Relaxed structures: Ca3Ga4Al2

One point defect at a time was put into Ca3Ga4Al2: Al-on-Ca antisite (12-fold site); Ga vacancy (4-fold site); C interstitial. The perfect cell has 27 atoms. Its lattice was held, and the atoms relaxed.

A neutral Al-on-Ca antisite (12-fold site) in Ca3Ga4Al2 (C2/m), 27-atom cell, relaxed in r2SCAN:
27
Lattice="-5.4831 -6.5842 -0.0546 -5.4831 6.5842 -0.0546 2.6284 0 -8.2368" pbc="T T T"
Ga -6.175 -2.111 -7.867
Ga -6.175 2.108 -7.867
Ga -0.253 -0.001 -7.818
Al -8.299 -0.001 -7.507
Ca -5.087 -4.369 -5.802
Ca -5.073 -0.001 -5.773
Ca -5.087 4.366 -5.802
Al -1.87 -0.001 -5.71
Al -7.337 -2.174 -5.558
Al -7.337 2.171 -5.558
Ga -2.965 -2.194 -4.84
Ga -8.527 -0.001 -4.774
Ga -2.965 2.191 -4.84
Ga -5.317 -2.174 -3.585
Ga -0.013 -0.001 -3.61
Ga -5.317 2.171 -3.585
Al -1.033 -2.25 -2.839
Al -6.44 -0.001 -2.8
Al -1.033 2.247 -2.839
Ca -3.194 -0.001 -2.654
Ca -3.32 -4.417 -2.607
Ca -3.32 4.414 -2.607
Ga -2.325 -2.268 -0.587
Ga -2.325 2.266 -0.587
Ga -7.668 -0.001 -0.531
Ca -5.487 -2.174 -0.076
Ca -5.487 2.172 -0.076

A neutral Al-on-Ca antisite (12-fold site) in Ca3Ga4Al2 (C2/m), 27-atom cell, relaxed in PBEsol:
27
Lattice="-5.4159 -6.5952 0.023 -5.4159 6.5952 0.023 2.7116 0 -8.1252" pbc="T T T"
Ga -5.975 -2.153 -7.668
Ga -0.34 -0.001 -7.695
Ga -5.975 2.15 -7.668
Al -8.239 -0.001 -7.427
Ca -5.039 -4.38 -5.574
Ca -5.047 -0.001 -5.57
Al -1.85 -0.001 -5.58
Ca -5.039 4.377 -5.574
Al -1.832 -4.41 -5.463
Al -1.832 4.407 -5.463
Ga -2.892 -2.197 -4.718
Ga -2.892 2.194 -4.718
Ga -8.361 -0.001 -4.623
Ga 0.111 -0.001 -3.501
Ga -5.203 -2.185 -3.419
Ga -5.203 2.182 -3.419
Al -6.307 -4.376 -2.678
Al -6.307 4.373 -2.678
Ca -3.114 -4.391 -2.555
Al -6.274 -0.001 -2.614
Ca -3.045 -0.001 -2.582
Ca -3.114 4.388 -2.555
Ga -2.139 -2.209 -0.455
Ga -2.139 2.206 -0.455
Ga -7.619 -0.001 -0.412
Ca -5.399 -2.163 -0.003
Ca -5.399 2.16 -0.003

A neutral Ga vacancy (4-fold site) in Ca3Ga4Al2 (C2/m), 27-atom cell, relaxed in r2SCAN:
26
Lattice="-5.4831 -6.5842 -0.0546 -5.4831 6.5842 -0.0546 2.6284 0 -8.2368" pbc="T T T"
Ca -2.843 -2.24 -8.239
Ca -2.843 2.24 -8.239
Ga -0.664 0 -7.881
Ga -6.046 -2.202 -7.834
Ga -6.046 2.202 -7.834
Ca -5.074 -4.463 -5.744
Ca -5.124 0 -5.725
Ca -5.074 4.463 -5.744
Al -7.328 -2.167 -5.608
Al -1.895 0 -5.587
Al -7.328 2.167 -5.608
Ga -2.974 -2.224 -4.762
Ga -2.974 2.224 -4.762
Ga -5.427 -2.162 -3.596
Ga -5.427 2.162 -3.596
Ga 0.002 0 -3.527
Ca -3.224 -4.515 -2.675
Al -1.024 -2.227 -2.74
Al -1.024 2.227 -2.74
Ca -3.224 4.515 -2.675
Ca -3.138 0 -2.632
Al -6.136 0 -2.407
Ga -7.854 0 -0.577
Ga -2.288 -2.223 -0.502
Ga -2.288 2.223 -0.502
Ca -0.032 0 -0.147

A neutral Ga vacancy (4-fold site) in Ca3Ga4Al2 (C2/m), 27-atom cell, relaxed in PBEsol:
26
Lattice="-5.4159 -6.5952 0.023 -5.4159 6.5952 0.023 2.7116 0 -8.1252" pbc="T T T"
Ca -2.72 -2.348 -8.021
Ca -2.72 2.348 -8.021
Ga -0.76 0 -7.886
Ga -5.849 -2.199 -7.602
Ga -5.849 2.199 -7.602
Ca -5.016 -4.469 -5.566
Ca -5.016 4.469 -5.566
Ca -5.031 0 -5.496
Al -1.854 0 -5.532
Al -7.22 -2.129 -5.435
Al -7.22 2.129 -5.435
Ga -2.888 -2.241 -4.672
Ga -2.888 2.241 -4.672
Ga 0.088 0 -3.475
Ga -5.273 -2.154 -3.413
Ga -5.273 2.154 -3.413
Ca -3.053 -4.561 -2.606
Al -6.317 -4.355 -2.616
Ca -2.956 0 -2.626
Al -6.317 4.355 -2.616
Ca -3.053 4.561 -2.606
Al -5.832 0 -2.069
Ga -2.293 -2.211 -0.488
Ga -2.293 2.211 -0.488
Ga -7.74 0 -0.425
Ca -0.044 0 -0.116

A neutral C interstitial in Ca3Ga4Al2 (C2/m), 27-atom cell, relaxed in r2SCAN:
28
Lattice="-5.4831 -6.5842 -0.0546 -5.4831 6.5842 -0.0546 2.6284 0 -8.2368" pbc="T T T"
Ca -8.346 0 -8.267
Ga -6.065 -2.188 -7.864
Ga -0.856 0 -7.928
Ga -6.065 2.188 -7.864
C -3.011 0 -7.639
Ca -5.061 0 -5.853
Al -2.191 0 -5.839
Ca -5.22 -4.5 -5.695
Ca -5.22 4.5 -5.695
Al -7.376 -2.172 -5.629
Al -7.376 2.172 -5.629
Ga -8.516 0 -4.834
Ga -2.898 -2.218 -4.685
Ga -2.898 2.218 -4.685
Ga -5.326 -2.221 -3.599
Ga -5.326 2.221 -3.599
Ga 0.241 0 -3.248
Al -6.472 0 -2.977
Al -6.395 -4.4 -2.68
Ca -3.198 0 -2.701
Al -6.395 4.4 -2.68
Ca -3.15 -4.416 -2.567
Ca -3.15 4.416 -2.567
Ga -2.38 -2.19 -0.495
Ga -7.367 0 -0.531
Ga -2.38 2.19 -0.495
Ca -5.513 -2.371 -0.063
Ca -5.513 2.371 -0.063

A neutral C interstitial in Ca3Ga4Al2 (C2/m), 27-atom cell, relaxed in PBEsol:
28
Lattice="-5.4159 -6.5952 0.023 -5.4159 6.5952 0.023 2.7116 0 -8.1252" pbc="T T T"
Ca -2.741 -2.374 -8.074
Ca 2.674 0 -8.067
Ca -2.741 2.374 -8.074
Ga -0.756 0 -7.79
Ga -5.872 -2.178 -7.626
Ga -5.872 2.178 -7.626
C -2.828 0 -7.446
Ca -4.89 0 -5.656
Al -2.014 0 -5.619
Ca -5.077 -4.455 -5.524
Ca -5.077 4.455 -5.524
Al -7.224 -2.158 -5.429
Al -7.224 2.158 -5.429
Ga -8.367 0 -4.662
Ga -2.824 -2.242 -4.579
Ga -2.824 2.242 -4.579
Ga -5.178 -2.221 -3.392
Ga -5.178 2.221 -3.392
Ga 0.191 0 -3.337
Al -6.325 0 -2.827
Ca -3.072 0 -2.623
Al -6.262 -4.391 -2.523
Ca -3.06 -4.45 -2.493
Al -6.262 4.391 -2.523
Ca -3.06 4.45 -2.493
Ga -2.39 -2.196 -0.489
Ga -2.39 2.196 -0.489
Ga -7.28 0 -0.42
